Relaxed structures from a DFT study of interstitial Ar in HfO2 (Pca21)

They can include metastable forms and reference structures, such as a clean host or a free molecule. Learned potentials proposed many of the starting structures, and made any amorphous part.

A periodic cell (ArHf32O64, charge +3, net moment 1 μB), relaxed in HSE06:
97
Lattice="10.4923 0 0 5.2462 -10.0601 0 5.2462 0 -10.1175" pbc="T T T"
Hf 15.908 -8.86 -10.066
Hf 18.562 -6.208 -10.056
Hf 10.661 -3.88 -10.084
Hf 16.018 -3.757 -10.079
Hf 10.351 -9.063 -9.996
Hf 13.492 -5.782 -9.961
Hf 13.167 -1.254 -10.028
Hf 8.047 -1.181 -10.025
O 19.622 -9.93 -8.758
O 14.462 -9.805 -8.818
O 11.916 -5.171 -8.785
O 17.164 -5.195 -8.828
O 9.291 -4.851 -8.827
O 14.58 -4.674 -8.753
O 6.571 -0.181 -8.849
O 11.825 -0.168 -8.817
O 16.422 -7.884 -8.277
O 8.562 -7.214 -8.281
O 5.989 -2.813 -8.275
O 11.187 -2.824 -8.294
O 8.573 -2.127 -8.259
O 11.127 -7.941 -8.25
O 13.78 -7.088 -8.217
O 13.762 -2.148 -8.176
Hf 10.341 -6.22 -7.556
Hf 7.702 -3.82 -7.574
Hf 12.906 -8.858 -7.523
Hf 18.128 -8.874 -7.518
Hf 15.563 -6.221 -7.532
Hf 12.894 -3.82 -7.456
Hf 5.059 -1.188 -7.527
Hf 10.302 -1.151 -7.542
O 9.082 -9.863 -6.283
O 14.313 -9.858 -6.276
O 6.448 -5.182 -6.337
O 9.1 -4.778 -6.331
O 14.319 -4.846 -6.267
O 6.461 -0.198 -6.299
O 11.697 -0.181 -6.292
O 11.673 -5.233 -6.25
O 17.565 -7.853 -5.786
O 9.733 -7.203 -5.793
O 12.374 -7.899 -5.718
O 15.023 -7.202 -5.722
O 7.152 -2.885 -5.722
O 12.359 -2.903 -5.675
O 4.531 -2.199 -5.746
O 9.781 -2.167 -5.725
Hf 7.988 -6.105 -5.241
Hf 10.635 -8.89 -5.055
Hf 13.294 -1.226 -5.098
Hf 15.843 -8.911 -5.019
Hf 13.277 -6.207 -5.021
Hf 5.394 -3.881 -5.018
Hf 10.617 -3.871 -4.972
Hf 8.019 -1.184 -5.03
O 9.243 -9.954 -3.796
O 6.651 -5.314 -3.8
O 9.248 -5.056 -3.767
O 14.527 -4.872 -3.751
O 11.783 -0.407 -3.84
O 6.604 -0.209 -3.762
O 14.471 -9.904 -3.729
O 8.357 -7.58 -3.72
O 11.928 -5.23 -3.732
O 11.082 -7.888 -3.193
O 13.828 -7.242 -3.211
O 5.937 -2.935 -3.183
O 8.556 -2.254 -3.238
O 3.303 -2.161 -3.218
O 5.995 -8.019 -3.127
O 11.131 -2.971 -3.106
Hf 7.613 -9.303 -2.652
Hf 12.885 -8.911 -2.5
O 8.521 -7.238 -2.483
Hf 5.074 -6.268 -2.504
Hf 7.681 -3.937 -2.539
Hf 13.003 -3.865 -2.5
Hf 10.223 -1.263 -2.473
Hf 5.085 -1.226 -2.485
Hf 10.5 -6.12 -2.393
O 9.248 -4.671 -1.254
O 1.125 -0.146 -1.253
O 9.023 -9.896 -1.245
O 14.193 -9.932 -1.203
O 6.589 -5.342 -1.227
O 11.824 -5.189 -1.198
O 3.919 -4.886 -1.238
O 6.401 -0.203 -1.218
O 12.382 -7.866 -0.713
O 4.606 -7.277 -0.674
O 7.186 -2.962 -0.691
O 1.963 -2.827 -0.698
O 4.552 -2.182 -0.665
O 9.784 -2.089 -0.572
O 9.817 -7.051 -0.519
Ar 7.341 -8.007 -0.342

A periodic cell (ArHf32O64, charge +2), relaxed in HSE06:
97
Lattice="10.4923 0 0 5.2462 -10.0601 0 5.2462 0 -10.1175" pbc="T T T"
Hf 10.653 -8.915 -10.105
Hf 13.294 -1.215 -10.113
O 11.889 -5.355 -9.007
O 14.564 -4.904 -8.996
O 14.534 -9.898 -8.893
O 19.761 -9.929 -8.861
O 17.148 -5.266 -8.914
O 9.291 -4.88 -8.9
O 6.671 -0.231 -8.874
O 11.889 -0.237 -8.882
O 8.598 -7.259 -8.361
O 13.848 -7.216 -8.386
O 8.614 -2.189 -8.361
O 11.203 -7.972 -8.288
O 16.464 -7.942 -8.33
O 5.931 -2.915 -8.31
O 11.259 -2.949 -8.329
O 13.823 -2.222 -8.279
Hf 13.036 -4.055 -7.926
Hf 18.202 -8.936 -7.656
Hf 10.318 -6.28 -7.662
Hf 7.683 -3.871 -7.678
Hf 10.342 -1.225 -7.652
Hf 13.004 -8.928 -7.646
Hf 15.602 -6.245 -7.642
Hf 5.115 -1.2 -7.604
O 11.711 -5.17 -6.482
O 14.419 -9.917 -6.359
O 9.228 -9.722 -6.357
O 6.435 -5.232 -6.375
O 8.97 -4.958 -6.423
O 14.312 -4.835 -6.441
O 6.556 -0.209 -6.354
O 11.819 -0.287 -6.319
O 12.481 -7.87 -5.856
O 9.788 -2.304 -5.943
O 7.199 -7.965 -5.826
O 15.067 -7.192 -5.806
O 7.189 -2.874 -5.809
O 9.858 -7.104 -5.73
Ar 12.624 -2.924 -5.721
O 4.552 -2.069 -5.739
Hf 10.393 -4.095 -5.231
Hf 15.928 -8.907 -5.092
Hf 10.797 -8.82 -5.124
Hf 7.963 -6.275 -5.079
Hf 13.313 -6.191 -5.101
Hf 5.455 -3.832 -5.116
Hf 8.074 -1.183 -5.076
Hf 2.985 -0.775 -4.954
O 6.637 -5.2 -3.863
O 11.878 -5.068 -3.912
O 14.529 -4.811 -3.871
O 10.942 -2.546 -3.899
O 14.542 -9.848 -3.828
O 9.374 -9.73 -3.771
O 9.211 -4.849 -3.846
O 6.688 -0.164 -3.835
O 11.968 -0.073 -3.772
O 5.982 -7.856 -3.309
O 11.283 -7.833 -3.317
O 13.828 -7.154 -3.29
O 5.947 -2.872 -3.27
O 3.309 -2.1 -3.281
O 8.568 -7.157 -3.238
O 8.522 -2.125 -3.19
Hf 12.976 -8.872 -2.556
Hf 5.11 -6.207 -2.591
Hf 10.368 -6.188 -2.588
Hf 7.693 -3.861 -2.554
O 11.231 -2.935 -2.568
Hf 7.72 -8.826 -2.471
Hf 13.095 -3.884 -2.511
Hf 5.128 -1.176 -2.535
Hf 10.279 -1.098 -2.461
O 6.511 -5.245 -1.35
O 9.16 -4.835 -1.351
O 9.112 -9.896 -1.29
O 14.338 -9.865 -1.274
O 11.809 -5.291 -1.342
O 3.914 -4.872 -1.307
O 1.231 -0.195 -1.26
O 6.495 -0.215 -1.299
O 4.57 -7.226 -0.768
O 9.822 -7.242 -0.822
O 4.59 -2.193 -0.773
O 7.16 -7.927 -0.701
O 12.431 -7.939 -0.73
O 7.213 -2.945 -0.677
O 2.059 -2.982 -0.591
O 9.812 -2.118 -0.615
Hf 8.101 -6.254 -0.131
Hf 10.731 -3.866 -0.098
Hf 10.681 -8.923 -0.04
Hf 13.312 -6.242 -0.048
Hf 5.419 -3.901 -0.049
Hf 2.815 -1.191 -0.025

A periodic cell (ArHf32O64, charge +1, net moment 1 μB), relaxed in HSE06:
97
Lattice="10.4923 0 0 5.2462 -10.0601 0 5.2462 0 -10.1175" pbc="T T T"
Hf 10.664 -8.877 -10.109
Hf 8.08 -1.189 -10.063
Ar 13.751 -8.16 -9.204
O 9.634 -0.204 -9.049
O 19.86 -9.889 -8.853
O 11.931 -5.276 -8.94
O 17.165 -5.219 -8.873
O 14.504 -5.043 -8.921
O 9.285 -4.836 -8.896
O 12.071 -0.131 -8.872
O 6.732 -0.187 -8.752
O 11.234 -2.909 -8.372
O 13.86 -2.237 -8.351
O 11.238 -7.854 -8.27
O 16.351 -7.881 -8.323
O 8.578 -7.195 -8.341
O 5.937 -2.9 -8.313
O 8.585 -2.228 -8.288
Hf 18.22 -8.869 -7.59
Hf 10.301 -6.166 -7.624
Hf 7.714 -3.867 -7.605
Hf 12.968 -3.915 -7.632
Hf 10.396 -1.274 -7.576
Hf 5.072 -1.206 -7.591
Hf 15.665 -6.146 -7.542
Hf 12.682 -8.871 -7.153
O 13.742 -6.986 -7.092
O 14.298 -9.87 -6.383
O 11.722 -5.231 -6.367
O 9.105 -4.834 -6.36
O 9.033 -9.877 -6.324
O 6.5 -5.208 -6.334
O 14.42 -4.701 -6.34
O 11.71 -0.213 -6.343
O 6.328 -0.188 -6.202
O 12.377 -2.864 -5.866
O 7.137 -7.884 -5.821
O 9.781 -7.202 -5.829
O 7.156 -2.85 -5.792
O 4.533 -2.14 -5.776
O 9.767 -2.171 -5.744
O 15.149 -7.121 -5.634
O 12.311 -7.98 -5.384
Hf 15.934 -8.973 -5.076
Hf 8.041 -6.201 -5.086
Hf 13.306 -6.162 -5.097
Hf 10.667 -3.864 -5.07
Hf 5.406 -3.837 -5.069
Hf 13.27 -1.219 -5.087
Hf 8.026 -1.197 -5.025
Hf 10.499 -8.862 -4.906
O 9.192 -9.922 -3.767
O 14.512 -9.871 -3.824
O 6.646 -5.223 -3.837
O 11.895 -5.224 -3.834
O 14.517 -4.863 -3.823
O 9.251 -4.831 -3.848
O 6.615 -0.217 -3.765
O 11.872 -0.214 -3.805
O 5.933 -7.911 -3.351
O 8.603 -7.236 -3.352
O 11.195 -2.866 -3.264
O 5.947 -2.839 -3.285
O 3.322 -2.211 -3.302
O 13.796 -7.181 -3.23
O 8.585 -2.127 -3.243
O 11.115 -7.964 -3.094
Hf 7.668 -8.876 -2.554
Hf 12.95 -8.896 -2.57
Hf 5.065 -6.257 -2.565
Hf 10.336 -6.188 -2.565
Hf 7.672 -3.8 -2.624
Hf 12.953 -3.866 -2.537
Hf 5.047 -1.18 -2.531
Hf 10.348 -1.166 -2.519
O 6.438 -5.127 -1.371
O 9.106 -4.723 -1.369
O 14.354 -9.852 -1.28
O 9.074 -9.828 -1.275
O 11.713 -5.219 -1.289
O 3.842 -4.865 -1.301
O 6.493 -0.245 -1.275
O 1.235 -0.145 -1.229
O 7.026 -7.689 -0.973
O 9.782 -7.115 -0.818
O 4.5 -2.229 -0.819
O 12.453 -7.911 -0.728
O 4.542 -7.198 -0.716
O 1.927 -2.874 -0.716
O 7.184 -2.865 -0.746
O 9.838 -2.151 -0.722
Hf 7.974 -5.995 -0.288
Hf 10.77 -8.926 -0.076
Hf 5.398 -3.838 -0.056
Hf 13.293 -6.201 -0.039
Hf 10.693 -3.854 -0.012
Hf 8.079 -1.186 -0.02

A periodic cell (ArHf32O64), relaxed in HSE06:
97
Lattice="10.4923 0 0 5.2462 -10.0601 0 5.2462 0 -10.1175" pbc="T T T"
Hf 8.076 -1.206 -10.05
Ar 13.777 -8.2 -9.218
O 9.658 -0.24 -9.062
O 11.909 -5.268 -8.961
O 19.866 -9.897 -8.86
O 17.151 -5.229 -8.88
O 14.499 -5.033 -8.921
O 9.279 -4.837 -8.903
O 12.085 -0.13 -8.876
O 6.747 -0.177 -8.756
O 11.236 -2.902 -8.387
O 11.193 -7.864 -8.294
O 16.33 -7.9 -8.289
O 8.561 -7.188 -8.333
O 5.94 -2.886 -8.327
O 8.583 -2.239 -8.279
O 13.864 -2.239 -8.348
Hf 18.217 -8.868 -7.586
Hf 10.305 -6.161 -7.632
Hf 7.691 -3.884 -7.615
Hf 12.962 -3.93 -7.644
Hf 10.405 -1.274 -7.562
Hf 5.091 -1.192 -7.588
Hf 15.569 -6.208 -7.464
Hf 12.698 -8.772 -7.155
O 13.597 -6.904 -7.173
O 14.289 -9.842 -6.4
O 11.694 -5.194 -6.381
O 9.089 -4.835 -6.366
O 9.035 -9.876 -6.33
O 6.484 -5.207 -6.344
O 14.413 -4.671 -6.335
O 11.699 -0.185 -6.341
O 6.332 -0.149 -6.213
O 12.368 -2.84 -5.883
O 7.183 -7.895 -5.804
O 9.804 -7.194 -5.826
O 7.147 -2.835 -5.803
O 4.542 -2.126 -5.768
O 9.762 -2.165 -5.745
O 15.248 -7.053 -5.465
O 12.326 -7.985 -5.343
Hf 15.93 -8.894 -5.056
Hf 8.039 -6.193 -5.094
Hf 13.353 -6.202 -5.139
Hf 10.671 -3.864 -5.076
Hf 5.407 -3.834 -5.072
Hf 8.026 -1.173 -5.053
Hf 13.259 -1.208 -5.093
Hf 10.5 -8.868 -4.909
O 11.901 -5.235 -3.855
O 9.255 -4.83 -3.853
O 9.195 -9.922 -3.77
O 14.507 -9.861 -3.833
O 6.655 -5.22 -3.841
O 14.511 -4.841 -3.821
O 6.612 -0.227 -3.77
O 11.878 -0.216 -3.803
O 8.6 -7.234 -3.352
O 5.939 -7.955 -3.261
O 11.199 -2.869 -3.271
O 5.948 -2.847 -3.277
O 3.317 -2.209 -3.306
O 8.585 -2.124 -3.26
O 13.783 -7.179 -3.199
O 11.108 -7.982 -3.081
Hf 12.949 -8.903 -2.569
Hf 5.055 -6.257 -2.593
Hf 10.341 -6.195 -2.576
Hf 12.955 -3.881 -2.554
Hf 7.681 -3.8 -2.626
Hf 7.679 -8.886 -2.544
Hf 5.043 -1.188 -2.535
Hf 10.35 -1.163 -2.534
O 6.446 -5.144 -1.381
O 9.108 -4.739 -1.372
O 14.356 -9.863 -1.286
O 9.083 -9.845 -1.273
O 11.717 -5.228 -1.302
O 3.845 -4.871 -1.306
O 6.498 -0.257 -1.277
O 1.24 -0.163 -1.23
O 7.049 -7.707 -0.945
O 9.794 -7.121 -0.82
O 4.503 -2.241 -0.828
O 12.458 -7.924 -0.713
O 4.547 -7.196 -0.716
O 1.934 -2.891 -0.715
O 7.191 -2.877 -0.748
O 9.84 -2.166 -0.737
Hf 7.98 -6.007 -0.274
Hf 10.776 -8.941 -0.072
Hf 5.399 -3.85 -0.066
Hf 5.426 -8.877 -0.001
Hf 13.289 -6.202 -0.038
Hf 10.694 -3.875 -0.008
Hf 8.092 -1.199 -0.016

A periodic cell (ArHf32O64, charge -1, net moment 1 μB), relaxed in HSE06:
97
Lattice="10.4923 0 0 5.2462 -10.0601 0 5.2462 0 -10.1175" pbc="T T T"
Hf 8.068 -1.195 -10.061
Ar 13.754 -8.189 -9.184
O 9.651 -0.236 -9.089
O 11.92 -5.231 -8.958
O 19.854 -9.883 -8.886
O 17.155 -5.223 -8.885
O 14.499 -5.041 -8.913
O 9.289 -4.838 -8.894
O 12.076 -0.121 -8.882
O 6.712 -0.17 -8.771
O 11.194 -7.8 -8.424
O 11.228 -2.883 -8.375
O 13.859 -2.235 -8.355
O 16.321 -7.902 -8.279
O 8.551 -7.178 -8.318
O 5.933 -2.895 -8.312
O 8.565 -2.232 -8.284
Hf 18.222 -8.869 -7.595
Hf 10.314 -6.174 -7.625
Hf 7.693 -3.889 -7.606
Hf 12.96 -3.92 -7.63
Hf 5.091 -1.181 -7.603
Hf 10.385 -1.246 -7.565
Hf 15.539 -6.22 -7.451
Hf 12.596 -8.772 -7.136
O 13.541 -6.9 -7.136
O 9.068 -9.887 -6.369
O 14.316 -9.857 -6.399
O 6.477 -5.234 -6.353
O 11.69 -5.192 -6.37
O 9.086 -4.837 -6.364
O 11.722 -0.195 -6.353
O 14.413 -4.679 -6.33
O 6.427 -0.331 -6.196
O 12.377 -2.848 -5.863
O 7.203 -7.918 -5.789
O 9.826 -7.156 -5.784
O 7.184 -2.904 -5.76
O 9.772 -2.18 -5.758
O 4.539 -2.143 -5.777
O 15.254 -7.058 -5.469
O 12.492 -8.097 -5.18
Hf 15.913 -8.913 -5.078
Hf 8.042 -6.198 -5.091
Hf 13.352 -6.225 -5.112
Hf 10.668 -3.869 -5.074
Hf 5.415 -3.84 -5.074
Hf 8.041 -1.17 -5.074
Hf 13.277 -1.2 -5.104
Hf 10.589 -8.887 -4.99
O 9.198 -9.902 -3.818
O 14.506 -9.866 -3.833
O 6.652 -5.225 -3.837
O 11.9 -5.241 -3.847
O 9.253 -4.822 -3.848
O 14.513 -4.841 -3.817
O 6.606 -0.255 -3.755
O 11.868 -0.226 -3.821
O 5.922 -7.966 -3.271
O 8.57 -7.196 -3.316
O 5.933 -2.853 -3.268
O 11.197 -2.875 -3.262
O 3.31 -2.196 -3.306
O 8.59 -2.129 -3.249
O 11.091 -7.976 -3.076
O 13.793 -7.143 -3.143
Hf 7.679 -8.886 -2.578
Hf 12.931 -8.887 -2.607
Hf 5.069 -6.256 -2.584
Hf 10.331 -6.2 -2.575
Hf 12.956 -3.877 -2.556
Hf 7.675 -3.793 -2.628
Hf 5.039 -1.166 -2.553
Hf 10.343 -1.163 -2.537
O 6.441 -5.131 -1.369
O 9.096 -4.734 -1.361
O 14.343 -9.857 -1.31
O 9.076 -9.831 -1.295
O 11.712 -5.221 -1.301
O 3.844 -4.851 -1.298
O 6.487 -0.239 -1.279
O 1.246 -0.164 -1.249
O 7.054 -7.704 -0.974
O 9.795 -7.113 -0.802
O 7.184 -2.858 -0.752
O 4.497 -2.226 -0.832
O 12.456 -7.915 -0.71
O 4.544 -7.181 -0.718
O 1.929 -2.887 -0.712
O 9.842 -2.156 -0.726
Hf 7.968 -6.011 -0.269
Hf 10.765 -8.922 -0.08
Hf 5.397 -3.829 -0.057
Hf 5.425 -8.866 -0.03
Hf 13.29 -6.195 -0.04
Hf 10.69 -3.875 0
Hf 8.085 -1.18 -0.028

A periodic cell (ArHf32O64, charge -2), relaxed in HSE06:
97
Lattice="10.4923 0 0 5.2462 -10.0601 0 5.2462 0 -10.1175" pbc="T T T"
Hf 15.935 -3.887 -10.112
Hf 8.078 -1.204 -10.08
Ar 13.801 -8.202 -9.189
O 9.668 -0.252 -9.118
O 11.982 -5.159 -8.969
O 19.871 -9.875 -8.906
O 17.17 -5.247 -8.873
O 14.529 -5.058 -8.904
O 9.298 -4.871 -8.878
O 12.085 -0.124 -8.903
O 6.709 -0.166 -8.802
O 11.328 -7.707 -8.656
O 11.224 -2.862 -8.357
O 13.865 -2.236 -8.372
O 16.335 -7.907 -8.266
O 8.604 -7.219 -8.256
O 5.942 -2.905 -8.316
O 8.56 -2.236 -8.293
Hf 18.214 -8.894 -7.595
Hf 7.732 -3.92 -7.611
Hf 12.957 -3.911 -7.627
Hf 5.096 -1.181 -7.628
Hf 10.363 -1.235 -7.565
Hf 15.544 -6.215 -7.451
Hf 10.366 -6.424 -7.414
Hf 12.524 -8.716 -7.187
O 13.526 -6.906 -7.131
O 9.057 -9.896 -6.381
O 14.312 -9.846 -6.417
O 11.715 -0.195 -6.366
O 6.47 -5.221 -6.348
O 11.7 -5.198 -6.349
O 9.078 -4.861 -6.339
O 14.41 -4.683 -6.331
O 6.426 -0.305 -6.242
O 12.366 -2.846 -5.853
O 7.212 -7.919 -5.776
O 7.179 -2.891 -5.768
O 9.758 -2.183 -5.761
O 4.536 -2.137 -5.791
O 9.802 -7.06 -5.506
O 15.256 -7.045 -5.473
Hf 15.897 -8.911 -5.098
O 12.582 -8.169 -5.097
Hf 13.339 -6.241 -5.106
Hf 10.646 -3.882 -5.079
Hf 5.407 -3.824 -5.081
Hf 13.274 -1.194 -5.11
Hf 8.03 -1.149 -5.098
Hf 10.625 -8.856 -5.024
Hf 7.989 -6.173 -5.04
O 14.505 -9.87 -3.85
O 9.191 -9.879 -3.844
O 6.616 -5.199 -3.815
O 11.881 -5.247 -3.841
O 9.222 -4.779 -3.819
O 14.493 -4.831 -3.824
O 6.586 -0.268 -3.779
O 11.85 -0.229 -3.849
O 5.903 -7.967 -3.283
O 11.189 -2.882 -3.265
O 5.918 -2.844 -3.275
O 3.297 -2.186 -3.309
O 8.571 -2.116 -3.253
O 8.508 -7.14 -3.228
O 11.08 -7.975 -3.056
O 13.784 -7.12 -3.135
Hf 7.678 -8.89 -2.605
Hf 12.923 -8.878 -2.646
Hf 5.058 -6.248 -2.585
Hf 10.307 -6.198 -2.573
Hf 12.945 -3.882 -2.556
Hf 7.66 -3.771 -2.603
Hf 5.028 -1.157 -2.563
Hf 10.333 -1.17 -2.558
O 6.424 -5.137 -1.352
O 14.336 -9.868 -1.344
O 9.076 -9.833 -1.314
O 11.71 -5.222 -1.296
O 3.836 -4.856 -1.297
O 9.077 -4.737 -1.334
O 1.256 -0.186 -1.286
O 6.488 -0.229 -1.303
O 7.075 -7.731 -1.004
O 4.539 -7.195 -0.755
O 9.819 -7.109 -0.788
O 7.174 -2.841 -0.756
O 4.501 -2.24 -0.839
O 12.479 -7.917 -0.693
O 1.931 -2.894 -0.713
O 9.846 -2.166 -0.737
Hf 7.944 -6.032 -0.256
Hf 5.448 -8.871 -0.082
Hf 10.784 -8.91 -0.099
Hf 8.089 -1.175 -0.051
Hf 13.332 -6.193 -0.013
Hf 5.383 -3.857 -0.005

A periodic cell (ArHf32O64, charge +4), relaxed in DD-RSH-CAM:
97
Lattice="10.4923 0 0 5.2462 -10.0601 0 5.2462 0 -10.1175" pbc="T T T"
Hf 15.816 -8.801 -10.11
Hf 13.258 -6.153 -10.099
Hf 18.469 -6.193 -10.104
Ar 18.751 -9.402 -9.1
O 11.577 -1.349 -8.89
O 5.412 -0.266 -8.923
O 6.816 -0.128 -8.852
O 14.511 -9.835 -8.806
O 17.124 -5.254 -8.842
O 11.885 -5.087 -8.839
O 14.525 -4.853 -8.845
O 9.293 -4.814 -8.849
O 11.28 -2.682 -8.469
O 11.203 -7.826 -8.436
O 6.016 -2.926 -8.387
O 13.95 -2.178 -8.386
O 13.839 -7.177 -8.332
O 8.605 -2.199 -8.347
O 16.514 -7.974 -8.223
O 8.518 -7.058 -8.224
Hf 10.316 -6.18 -7.602
Hf 15.562 -6.231 -7.582
Hf 7.699 -3.891 -7.608
Hf 13.022 -3.854 -7.566
Hf 12.927 -8.75 -7.51
Hf 10.133 -1.096 -7.415
Hf 5.228 -1.52 -7.235
Hf 18.243 -8.445 -6.922
O 9.018 -9.975 -6.387
O 16.852 -10.019 -6.351
O 6.483 -5.217 -6.298
O 11.69 -5.177 -6.332
O 14.322 -4.866 -6.323
O 9.103 -4.82 -6.292
O 6.402 -0.123 -6.277
O 14.195 -9.867 -6.239
O 6.889 -2.693 -5.986
O 9.48 -7.381 -5.928
O 12.252 -2.746 -5.941
O 12.227 -7.772 -5.842
O 14.921 -7.238 -5.832
O 4.331 -2.329 -5.666
O 9.623 -2.197 -5.749
O 6.966 -7.734 -5.32
Hf 10.658 -3.837 -5.059
Hf 10.617 -8.886 -5.015
Hf 13.231 -6.187 -5.038
Hf 5.374 -3.947 -4.992
Hf 7.932 -1.196 -4.971
Hf 13.171 -1.181 -5.035
Hf 15.724 -8.857 -4.915
Hf 8.061 -6.06 -4.936
O 9.217 -9.873 -3.828
O 6.602 -5.229 -3.757
O 11.863 -5.199 -3.796
O 14.469 -4.87 -3.782
O 9.273 -4.818 -3.768
O 11.824 -0.174 -3.822
O 14.432 -9.929 -3.741
O 6.584 -0.172 -3.733
O 11.186 -7.878 -3.281
O 13.811 -7.279 -3.324
O 5.964 -2.847 -3.314
O 11.229 -2.821 -3.333
O 8.601 -7.176 -3.231
O 8.53 -2.203 -3.241
O 3.298 -2.138 -3.236
O 5.842 -8.001 -3.01
Hf 7.719 -8.898 -2.576
Hf 12.913 -8.909 -2.459
Hf 5 -6.242 -2.508
Hf 10.332 -6.21 -2.499
Hf 7.693 -3.899 -2.533
Hf 12.917 -3.829 -2.526
Hf 5.061 -1.174 -2.531
Hf 10.34 -1.175 -2.535
O 9.126 -9.861 -1.275
O 6.408 -5.299 -1.261
O 11.696 -5.205 -1.266
O 3.799 -4.875 -1.272
O 9.047 -4.889 -1.263
O 1.296 -0.228 -1.291
O 14.373 -9.958 -1.237
O 6.473 -0.189 -1.135
O 9.754 -2.331 -0.872
O 7.254 -7.876 -0.762
O 12.319 -7.823 -0.771
O 7.085 -2.994 -0.796
O 4.519 -2.24 -0.813
O 4.441 -7.214 -0.714
O 9.776 -7.171 -0.686
O 1.899 -2.869 -0.739
Hf 5.571 -8.762 -0.192
Hf 8.084 -1.491 -0.154
Hf 5.334 -3.949 -0.093
Hf 2.88 -1.245 -0.064
Hf 10.67 -3.907 -0.002

A periodic cell (ArHf32O64, charge +3, net moment 1 μB), relaxed in DD-RSH-CAM:
97
Lattice="10.4923 0 0 5.2462 -10.0601 0 5.2462 0 -10.1175" pbc="T T T"
Hf 15.908 -8.853 -10.055
Hf 10.663 -3.878 -10.074
Hf 16.017 -3.753 -10.071
Hf 10.35 -9.057 -9.989
Hf 18.563 -6.206 -10.048
Hf 13.496 -5.793 -9.95
Hf 13.165 -1.256 -10.018
Hf 8.046 -1.185 -10.017
O 19.634 -9.941 -8.751
O 14.472 -9.816 -8.814
O 11.935 -5.154 -8.78
O 17.183 -5.18 -8.822
O 9.309 -4.868 -8.822
O 6.577 -0.173 -8.848
O 11.836 -0.156 -8.812
O 14.597 -4.695 -8.749
O 11.14 -7.929 -8.262
O 16.438 -7.871 -8.286
O 8.578 -7.234 -8.3
O 6 -2.801 -8.287
O 11.202 -2.81 -8.308
O 8.588 -2.141 -8.274
O 13.795 -7.1 -8.228
O 13.777 -2.164 -8.196
Hf 7.704 -3.813 -7.566
Hf 12.906 -8.857 -7.523
Hf 18.133 -8.874 -7.507
Hf 10.345 -6.226 -7.546
Hf 15.565 -6.228 -7.515
Hf 5.061 -1.193 -7.518
Hf 10.305 -1.154 -7.536
Hf 12.899 -3.816 -7.447
O 9.073 -9.876 -6.276
O 14.302 -9.867 -6.272
O 6.442 -5.174 -6.328
O 14.31 -4.858 -6.261
O 9.086 -4.791 -6.327
O 6.452 -0.185 -6.297
O 11.685 -0.169 -6.289
O 11.664 -5.221 -6.244
O 17.555 -7.839 -5.796
O 9.718 -7.215 -5.806
O 4.516 -2.213 -5.76
O 12.361 -7.887 -5.735
O 15.009 -7.214 -5.73
O 7.137 -2.87 -5.738
O 12.345 -2.888 -5.69
O 9.768 -2.178 -5.738
Hf 7.982 -6.104 -5.231
Hf 13.293 -1.23 -5.089
Hf 10.633 -8.888 -5.049
Hf 15.839 -8.911 -5.012
Hf 13.272 -6.21 -5.012
Hf 5.391 -3.877 -5.008
Hf 10.614 -3.868 -4.967
Hf 8.017 -1.187 -5.022
O 9.244 -9.958 -3.788
O 6.658 -5.299 -3.794
O 9.257 -5.063 -3.762
O 11.791 -0.398 -3.839
O 6.61 -0.197 -3.76
O 14.476 -9.915 -3.724
O 8.363 -7.585 -3.72
O 11.936 -5.22 -3.724
O 14.534 -4.884 -3.746
O 11.092 -7.874 -3.208
O 13.834 -7.252 -3.222
O 5.948 -2.92 -3.196
O 8.566 -2.265 -3.249
O 3.316 -2.177 -3.236
O 5.999 -8.01 -3.14
O 11.141 -2.96 -3.121
Hf 7.608 -9.301 -2.646
Hf 12.884 -8.909 -2.489
O 8.526 -7.252 -2.502
Hf 5.074 -6.272 -2.495
Hf 7.681 -3.932 -2.529
Hf 13.006 -3.861 -2.491
Hf 10.225 -1.267 -2.468
Hf 5.082 -1.226 -2.475
Hf 10.504 -6.119 -2.385
O 1.107 -0.132 -1.257
O 9.005 -9.915 -1.244
O 14.183 -9.937 -1.19
O 6.585 -5.333 -1.219
O 11.817 -5.177 -1.193
O 3.912 -4.894 -1.234
O 9.241 -4.681 -1.244
O 6.388 -0.188 -1.215
O 12.374 -7.852 -0.723
O 4.597 -7.286 -0.688
O 7.172 -2.945 -0.707
O 1.949 -2.813 -0.712
O 4.54 -2.197 -0.68
O 9.773 -2.101 -0.588
O 9.813 -7.061 -0.532
Ar 7.338 -8.006 -0.352
